Relaxed structures: InGa2AlO6

The Ga and In atoms of InGa2AlO6 were arranged in different patterns on the sites that they share. All patterns used one cell of 20 atoms with 6 of these sites, and the atoms and the lattice relaxed.

InGa2AlO6 (R3), R3 order with 54% unlike pairs, relaxed in PBE (VASP):
{"group": "R3", "cell": {"a": 5.123, "c": 13.768}, "sites": [["Al", "3a", 0, 0, 0.8484], ["Ga", "3a", 0, 0, 0.1467], ["Ga", "3a", 0, 0, 0.3577], ["In", "3a", 0, 0, 0.6334], ["O", "9b", 0.0341, 0.6774, 0.4229], ["O", "9b", 0.0607, 0.3483, 0.9151]]}

InGa2AlO6 (R3), R3 order with 77% unlike pairs, relaxed in PBE (VASP):
{"group": "R3", "cell": {"a": 5.126, "c": 27.689}, "sites": [["Al", "3a", 0, 0, 0.4249], ["Al", "3a", 0, 0, 0.9237], ["Ga", "3a", 0, 0, 0.0723], ["Ga", "3a", 0, 0, 0.5748], ["Ga", "3a", 0, 0, 0.6802], ["Ga", "3a", 0, 0, 0.8185], ["In", "3a", 0, 0, 0.1791], ["In", "3a", 0, 0, 0.318], ["O", "9b", 0.0047, 0.3061, 0.3781], ["O", "9b", 0.0082, 0.6544, 0.7896], ["O", "9b", 0.0148, 0.6241, 0.2913], ["O", "9b", 0.0568, 0.3691, 0.5439]]}

InGa2AlO6 (R3), R3 order with 23% unlike pairs, relaxed in PBE (VASP):
{"group": "R3", "cell": {"a": 5.119, "c": 27.747}, "sites": [["Al", "3a", 0, 0, 0.4213], ["Al", "3a", 0, 0, 0.9268], ["Ga", "3a", 0, 0, 0.071], ["Ga", "3a", 0, 0, 0.3203], ["Ga", "3a", 0, 0, 0.577], ["Ga", "3a", 0, 0, 0.6783], ["In", "3a", 0, 0, 0.1812], ["In", "3a", 0, 0, 0.8167], ["O", "9b", 0.0063, 0.3022, 0.375], ["O", "9b", 0.0104, 0.6257, 0.7874], ["O", "9b", 0.0125, 0.6938, 0.6263], ["O", "9b", 0.0535, 0.3647, 0.5471]]}
